Relaxed structures: Pt3Ag2

The outermost plane of Pt on both faces of a (0001) film of Pt3Ag2 was replaced by Ni, Cu or Ru. The film has 5 atoms in its cell. They relaxed, at the in-plane lattice that an earlier step gave it.

A (0001) film of Pt3Ag2, about 12 Å thick, relaxed in PBEsol (our DFT code):
5
Lattice="2.7514 0 0 -1.3757 2.3828 0 0 0 22.4466" pbc="T T F"
Pt 0 1.589 6.511
Ag 1.376 0.794 8.853
Pt 0 0 11.223
Ag 0 1.589 13.593
Pt 1.376 0.794 15.936

A (0001) film of Pt3Ag2, about 12 Å thick, relaxed in r2SCAN (VASP):
5
Lattice="2.7514 0 0 -1.3757 2.3828 0 0 0 22.4466" pbc="T T F"
Pt 0 1.589 6.43
Ag 1.376 0.794 8.808
Pt 0 0 11.223
Ag 0 1.589 13.638
Pt 1.376 0.794 16.017

A (0001) film of Pt3Ag2, about 12 Å thick, with Ni for the outermost Pt, spin-polarized, relaxed in PBEsol (our DFT code):
5
Lattice="2.7514 0 0 -1.3757 2.3828 0 0 0 22.4247" pbc="T T F"
Ni 0 1.589 6.727
Ag 1.376 0.794 8.836
Pt 0 0 11.212
Ag 0 1.589 13.588
Ni 1.376 0.794 15.697

A (0001) film of Pt3Ag2, about 12 Å thick, with Ni for the outermost Pt, spin-polarized, relaxed in r2SCAN (VASP):
5
Lattice="2.7514 0 0 -1.3757 2.3828 0 0 0 22.4247" pbc="T T F"
Ni 0 1.589 6.636
Ag 1.376 0.794 8.789
Pt 0 0 11.212
Ag 0 1.589 13.635
Ni 1.376 0.794 15.789

A (0001) film of Pt3Ag2, about 12 Å thick, with Cu for the outermost Pt, relaxed in PBEsol (our DFT code):
5
Lattice="2.7514 0 0 -1.3757 2.3828 0 0 0 22.4247" pbc="T T F"
Cu 0 1.589 6.725
Ag 1.376 0.794 8.843
Pt 0 0 11.212
Ag 0 1.589 13.581
Cu 1.376 0.794 15.7

A (0001) film of Pt3Ag2, about 12 Å thick, with Cu for the outermost Pt, relaxed in r2SCAN (VASP):
5
Lattice="2.7514 0 0 -1.3757 2.3828 0 0 0 22.4247" pbc="T T F"
Cu 0 1.589 6.637
Ag 1.376 0.794 8.792
Pt 0 0 11.212
Ag 0 1.589 13.633
Cu 1.376 0.794 15.788

A (0001) film of Pt3Ag2, about 12 Å thick, with Ru for the outermost Pt, spin-polarized, relaxed in PBEsol (our DFT code):
5
Lattice="2.7514 0 0 -1.3757 2.3828 0 0 0 22.4247" pbc="T T F"
Ru 0 1.589 6.524
Ag 1.376 0.794 8.838
Pt 0 0 11.212
Ag 0 1.589 13.586
Ru 1.376 0.794 15.9

A (0001) film of Pt3Ag2, about 12 Å thick, with Ru for the outermost Pt, spin-polarized, relaxed in r2SCAN (VASP) (doubtful):
5
Lattice="2.7514 0 0 -1.3757 2.3828 0 0 0 22.4247" pbc="T T F"
Ru 0 1.589 6.405
Ag 1.376 0.794 8.788
Pt 0 0 11.212
Ag 0 1.589 13.636
Ru 1.376 0.794 16.02
